Relaxed structures: Sc2Bi2As3I3

Sheets with different numbers of (100) layers were taken from layered Sc2Bi2As3I3, stacked as in the bulk. Indices refer to the conventional cell of the ordered crystal (C2/m). Each sheet stands free in vacuum, and its atoms and in-plane lattice relaxed.

A sheet of Sc2Bi2As3I3 (C2/m), 1 layer, relaxed in PBE+D3(BJ) (GPAW):
10
Lattice="7.5512 0 0 0 3.9949 0 0 0 20.2695" pbc="T T F"
As 4.404 0 6.514
I 1.31 1.997 6.836
Bi 5.662 1.997 7.903
Sc 2.663 0 8.528
I 0 0 10.135
As 3.776 1.997 10.135
Sc 4.888 0 11.742
Bi 1.889 1.997 12.367
I 6.241 1.997 13.433
As 3.147 0 13.755

A sheet of Sc2Bi2As3I3 (C2/m), 2 layers, relaxed in PBE+D3(BJ) (GPAW):
20
Lattice="7.5565 0 0 0 3.9912 0 0 0 29.8956" pbc="T T F"
As 4.42 0 6.507
I 1.329 1.996 6.841
Bi 5.681 1.996 7.893
Sc 2.684 0 8.528
I 0.001 0 10.136
As 3.797 1.996 10.134
Sc 4.877 0 11.751
Bi 1.884 1.996 12.334
I 6.247 1.996 13.41
As 3.117 0 13.762
As 3.55 1.996 16.134
I 0.42 0 16.485
Bi 4.784 0 17.562
Sc 1.79 1.996 18.145
As 2.87 0 19.761
I 6.666 1.996 19.76
Sc 3.983 1.996 21.368
Bi 0.986 0 22.002
I 5.338 0 23.054
As 2.247 1.996 23.388
